Relaxed structures: Pd2B

In Pd2B, every Pd atom was replaced by Ag, Pt or Au. Each began in the structure of Pd2B, and the atoms and the lattice relaxed within its symmetry.

Pd2B (Pnnm), relaxed in BLYP (VASP):
{"group": "Pnnm", "cell": {"a": 4.822, "b": 5.275, "c": 3.224}, "sites": [["B", "2a", 0, 0, 0], ["Pd", "4g", 0.2406, 0.8414, 0.5]]}

Pd2B (Pnnm), relaxed in vdW-DF-cx (SIESTA):
{"group": "Pnnm", "cell": {"a": 4.725, "b": 5.11, "c": 3.122}, "sites": [["B", "2a", 0, 0, 0], ["Pd", "4g", 0.2491, 0.3474, 0]]}

Ag2B (started in Immm), relaxed in PBEsol (our DFT code):
{"group": "Fm-3m", "cell": {"a": 5.537}, "sites": [["Ag", "8c", 0.25, 0.25, 0.25], ["B", "4a", 0, 0, 0]]}

Ag2B (Immm), relaxed in r2SCAN+SOC (our DFT code):
{"group": "Immm", "cell": {"a": 3.952, "b": 3.961, "c": 5.595}, "sites": [["Ag", "4j", 0, 0.5, 0.2504], ["B", "2a", 0, 0, 0]]}

Ag2B (Immm), relaxed in r2SCAN-L (VASP):
{"group": "Immm", "cell": {"a": 3.982, "b": 3.986, "c": 5.636}, "sites": [["Ag", "4j", 0, 0.5, 0.2504], ["B", "2a", 0, 0, 0]]}

Ag2B (Immm), relaxed in HSE06 (our DFT code):
{"group": "Immm", "cell": {"a": 3.965, "b": 3.973, "c": 5.614}, "sites": [["Ag", "4j", 0, 0.5, 0.2505], ["B", "2a", 0, 0, 0]]}

Pt2B (Pnnm), relaxed in r2SCAN-L (VASP):
{"group": "Pnnm", "cell": {"a": 4.289, "b": 5.668, "c": 3.299}, "sites": [["B", "2a", 0, 0, 0], ["Pt", "4g", 0.246, 0.8356, 0.5]]}

Au2B (Pnnm), unstable to distortion according to a learned potential, relaxed in r2SCAN (our DFT code):
{"group": "Pnnm", "cell": {"a": 5.033, "b": 5.034, "c": 3.673}, "sites": [["Au", "4g", 0.1963, 0.8039, 0.5], ["B", "2a", 0, 0, 0]]}

Au2B (Pnnm), unstable to distortion according to a learned potential, relaxed in BLYP (VASP):
{"group": "Pnnm", "cell": {"a": 5.154, "b": 5.157, "c": 3.819}, "sites": [["Au", "4g", 0.1996, 0.8001, 0.5], ["B", "2a", 0, 0, 0]]}

Au2B (Pnnm), unstable to distortion according to a learned potential, relaxed in r2SCAN+SOC (our DFT code):
{"group": "Pnnm", "cell": {"a": 5.02, "b": 5.021, "c": 3.665}, "sites": [["Au", "4g", 0.1962, 0.8041, 0.5], ["B", "2a", 0, 0, 0]]}

Au2B (Pnnm), unstable to distortion according to a learned potential, relaxed in r2SCAN-L (VASP):
{"group": "Pnnm", "cell": {"a": 5.066, "b": 5.069, "c": 3.708}, "sites": [["Au", "4g", 0.1974, 0.803, 0.5], ["B", "2a", 0, 0, 0]]}

Au2B (Pnnm), unstable to distortion according to a learned potential, relaxed in vdW-DF-cx (SIESTA):
{"group": "Pnnm", "cell": {"a": 5.028, "b": 5.04, "c": 3.625}, "sites": [["Au", "4g", 0.1989, 0.8029, 0.5], ["B", "2a", 0, 0, 0]]}

Ag2B (Pnnm), held on the lattice of Pd2B, relaxed in r2SCAN (our DFT code):
{"group": "Pnnm", "cell": {"a": 4.712, "b": 5.135, "c": 3.146}, "sites": [["Ag", "4g", 0.2379, 0.3456, 0], ["B", "2a", 0, 0, 0]]}

Ag2B (Pnnm), held on the lattice of Pd2B, relaxed in PBEsol (our DFT code):
{"group": "Pnnm", "cell": {"a": 4.702, "b": 5.082, "c": 3.116}, "sites": [["Ag", "4g", 0.2373, 0.3464, 0], ["B", "2a", 0, 0, 0]]}

Ag2B (Pnnm), held on the lattice of Pd2B, relaxed in r2SCAN+SOC (our DFT code):
{"group": "Pnnm", "cell": {"a": 4.71, "b": 5.138, "c": 3.145}, "sites": [["Ag", "4g", 0.2379, 0.3457, 0], ["B", "2a", 0, 0, 0]]}

Ag2B (Pnnm), held on the lattice of Pd2B, relaxed in r2SCAN-L (VASP):
{"group": "Pnnm", "cell": {"a": 4.738, "b": 5.174, "c": 3.167}, "sites": [["Ag", "4g", 0.2375, 0.3452, 0], ["B", "2a", 0, 0, 0]]}

Ag2B (Pnnm), held on the lattice of Pd2B, relaxed in HSE06 (our DFT code):
{"group": "Pnnm", "cell": {"a": 4.721, "b": 5.134, "c": 3.107}, "sites": [["Ag", "4g", 0.2363, 0.3449, 0], ["B", "2a", 0, 0, 0]]}
